Trigonal Au4Ga3Sn3 from first principles

The starting structure is a calculated one, made by putting other elements into a structure from the Materials Project or the Crystallography Open Database and relaxing it with the learned potential PET-OMat.

Structure relaxed by r2SCAN in our DFT code. Relaxed separately: PBEsol (our DFT code), the machine-learned potential PET-OMAD-S and LDA (VASP).

Computing times, on virtual CPUs of a shared AMD EPYC server
Method | k-points | One run
r2SCAN (our DFT code) | 8×8×2 | 82 s on 1 CPU
r2SCAN (VASP) | 8×8×2 | not given
PBEsol (our DFT code) | 8×8×2 | 46 s on 1 CPU
LDA (VASP) | 8×8×2 | not given
SCAN+rVV10 (VASP) | 8×8×2 | not given
r2SCAN+SOC (our DFT code) | 8×8×2 | 1.7 min on 2 CPUs
HSE06 (our DFT code) | 8×8×2 | 95 s on 6 CPUs
PET-OMAD-S | n/a | under 1 s on 1 CPU
One run is the wall time to compute the 10-atom cell from scratch, at fixed geometry with those k-points, plus any analysis of its bands, orbitals and charges, which differs between methods.

The density of states is a broadened average over interpolated bands, and can be 20% or more from the value at the Fermi level itself. The k-mesh alone can make changes of about 3% in the density of states, so its trend here is hardly resolved.

Method | Formation energy (eV/atom) | Bulk modulus (GPa) | Density of states within 0.4 eV of E_F (states/eV per atom)
r2SCAN | −0.159 | n/a | 0.33
PBEsol | −0.219 | 85 | 0.34
PET-OMAD-S | −0.217 | 82 | n/a
LDA | −0.228 | n/a | 0.33

At 0 K, PBEsol finds no imaginary vibration at the zone centre.

The crystal is trigonal (P3m1). Its primitive cell in POSCAR format:
Au4Ga3Sn3
1.0
2.1843 -3.7833 0
-4.3686 0 0
0 0 -12.9983
Ga Sn Au
3 3 4
Direct
0 0 0.577
0 0 0.2213
0.3333 0.6667 0.7091
0.3333 0.6667 0.0805
0.6667 0.3333 0.88
0.6667 0.3333 0.4035
0 0 0.9999
0 0 0.7755
0.3333 0.6667 0.511
0.3333 0.6667 0.2901